Relaxed structures: PbC2O4

Biaxial strain was applied to PbC2O4 in the (001) plane. Positive strain is tensile. Indices refer to the conventional cell of the ordered crystal (P-1). The atoms and the rest of the lattice relaxed, so that the only stress is the imposed one.

PbC2O4 (P-1), -1% biaxial strain in the (001) plane, relaxed in rev-vdW-DF2 (VASP):
{"group": "P-1", "cell": {"a": 5.477, "b": 5.61, "c": 6.913, "alpha": 70.67, "beta": 88.75, "gamma": 66.76}, "sites": [["C", "2i", 0.1249, 0.3764, 0.4952], ["C", "2i", 0.3529, 0.5457, 0.9543], ["O", "2i", 0.1265, 0.1372, 0.5723], ["O", "2i", 0.1785, 0.7628, 0.9776], ["O", "2i", 0.3055, 0.4023, 0.8659], ["O", "2i", 0.3181, 0.4239, 0.412], ["Pb", "2i", 0.2691, 0.9127, 0.2575]]}

PbC2O4 (P-1), -0.5% biaxial strain in the (001) plane, relaxed in rev-vdW-DF2 (VASP):
{"group": "P-1", "cell": {"a": 5.508, "b": 5.641, "c": 6.873, "alpha": 70.51, "beta": 88.61, "gamma": 66.72}, "sites": [["C", "2i", 0.1244, 0.377, 0.4952], ["C", "2i", 0.3535, 0.5446, 0.9548], ["O", "2i", 0.1247, 0.1392, 0.5708], ["O", "2i", 0.1794, 0.7614, 0.9769], ["O", "2i", 0.3071, 0.3996, 0.8682], ["O", "2i", 0.3177, 0.4241, 0.4132], ["Pb", "2i", 0.2689, 0.9116, 0.2575]]}

PbC2O4 (P-1), +0.5% biaxial strain in the (001) plane, relaxed in rev-vdW-DF2 (VASP):
{"group": "P-1", "cell": {"a": 5.561, "b": 5.695, "c": 6.808, "alpha": 70.25, "beta": 88.5, "gamma": 66.75}, "sites": [["C", "2i", 0.1234, 0.3781, 0.4952], ["C", "2i", 0.3547, 0.5425, 0.9556], ["O", "2i", 0.1214, 0.1429, 0.5681], ["O", "2i", 0.181, 0.758, 0.976], ["O", "2i", 0.31, 0.3952, 0.8717], ["O", "2i", 0.3168, 0.4247, 0.416], ["Pb", "2i", 0.2686, 0.9092, 0.2578]]}

PbC2O4 (P-1), +1% biaxial strain in the (001) plane, relaxed in rev-vdW-DF2 (VASP):
{"group": "P-1", "cell": {"a": 5.591, "b": 5.725, "c": 6.771, "alpha": 70.06, "beta": 88.36, "gamma": 66.73}, "sites": [["C", "2i", 0.1229, 0.3786, 0.4952], ["C", "2i", 0.3553, 0.5412, 0.9562], ["O", "2i", 0.1197, 0.1448, 0.5666], ["O", "2i", 0.1819, 0.7563, 0.9754], ["O", "2i", 0.3118, 0.3923, 0.8745], ["O", "2i", 0.3164, 0.4249, 0.4176], ["Pb", "2i", 0.2683, 0.9083, 0.2576]]}

PbC2O4 (P-1), +1% biaxial strain in the (001) plane, other dimensions held, relaxed in rev-vdW-DF2 (VASP):
{"group": "P-1", "cell": {"a": 5.591, "b": 5.726, "c": 6.85, "alpha": 70.2, "beta": 88.55, "gamma": 66.72}, "sites": [["C", "2i", 0.1231, 0.3781, 0.4959], ["C", "2i", 0.3553, 0.5426, 0.9553], ["O", "2i", 0.1209, 0.1442, 0.5683], ["O", "2i", 0.1814, 0.7554, 0.9773], ["O", "2i", 0.3123, 0.398, 0.8693], ["O", "2i", 0.316, 0.4241, 0.4181], ["Pb", "2i", 0.2673, 0.9049, 0.2584]]}
